Relaxed structures: Ti2HfCN2

One point defect at a time was put into Ti2HfCN2: Hf vacancy; Ti-on-Hf antisite. The perfect cell has 30 atoms. Its lattice was held, and the atoms relaxed.

A neutral Hf vacancy in Ti2HfCN2 (I4mm), 30-atom cell, relaxed in PBEsol (VASP):
{"group": "I4", "cell": {"a": 6.861, "c": 13.142}, "sites": [["C", "2a", 0, 0, 0.7089], ["C", "8c", 0.1025, 0.6992, 0.204], ["Hf", "8c", 0.1179, 0.6949, 0.0331], ["N", "2a", 0, 0, 0.0319], ["N", "2a", 0, 0, 0.3596], ["N", "8c", 0.1022, 0.6863, 0.5298], ["N", "8c", 0.1033, 0.7005, 0.8643], ["Ti", "2a", 0, 0, 0.1999], ["Ti", "2a", 0, 0, 0.8649], ["Ti", "8c", 0.0931, 0.7093, 0.3638], ["Ti", "8c", 0.0978, 0.7025, 0.7052]]}

A neutral Ti-on-Hf antisite in Ti2HfCN2 (I4mm), 30-atom cell, relaxed in PBEsol (VASP):
{"group": "I4", "cell": {"a": 6.861, "c": 13.142}, "sites": [["C", "2a", 0, 0, 0.7004], ["C", "8c", 0.1001, 0.6999, 0.2037], ["Hf", "8c", 0.1026, 0.6983, 0.034], ["N", "2a", 0, 0, 0.0306], ["N", "2a", 0, 0, 0.367], ["N", "8c", 0.0993, 0.7047, 0.5315], ["N", "8c", 0.1001, 0.7001, 0.8646], ["Ti", "2a", 0, 0, 0.2052], ["Ti", "2a", 0, 0, 0.5386], ["Ti", "2a", 0, 0, 0.8589], ["Ti", "8c", 0.0969, 0.7042, 0.3609], ["Ti", "8c", 0.0998, 0.7007, 0.7051]]}
